Relaxed structures: Ga2TeSe

In a sheet of Ga2TeSe, a fraction x of the Se atoms was replaced by S. Every composition used one cell of 12 atoms with 3 of these sites, and the atoms and the in-plane lattice relaxed.

A sheet of Ga6Te3Se2S, relaxed in PBEsol (GPAW):
12
Lattice="0 6.7209 0 -5.8205 -3.3605 0 0 0 17.8795" pbc="T T F"
Te -3.88 0 6.512
Te 0 0 6.46
Te -1.94 3.36 6.512
Ga -3.898 -2.251 7.85
Ga -1.922 1.11 7.85
Ga 0 4.501 7.85
Ga -3.926 -2.266 10.289
Ga -1.895 1.094 10.289
Ga 0 4.533 10.289
S 0 0 11.282
Se -3.88 0 11.395
Se -1.94 3.36 11.395

A sheet of Ga6Te3SeS2, relaxed in PBEsol (GPAW):
12
Lattice="0 6.6755 0 -5.7812 -3.3378 0 0 0 17.8405" pbc="T T F"
Te -3.854 0 6.458
Te 0 0 6.458
Te -1.927 3.338 6.512
Ga -3.873 -2.215 7.844
Ga -5.763 1.123 7.844
Ga -1.927 1.091 7.844
Ga -3.898 -2.2 10.283
Ga -5.737 1.138 10.283
Ga -1.927 1.061 10.283
S -3.854 0 11.269
S 0 0 11.269
Se -1.927 3.338 11.385

A sheet of Ga2TeS, relaxed in PBEsol (GPAW):
12
Lattice="0 6.6316 0 -5.7431 -3.3158 0 0 0 17.8015" pbc="T T F"
Te -3.829 0 6.458
Te 0 0 6.458
Te -1.914 3.316 6.458
Ga -3.829 -2.211 7.838
Ga -1.914 1.105 7.838
Ga 0 4.421 7.838
Ga -3.829 -2.211 10.278
Ga -1.914 1.105 10.278
Ga 0 4.421 10.278
S -3.829 0 11.257
S 0 0 11.257
S -1.914 3.316 11.257
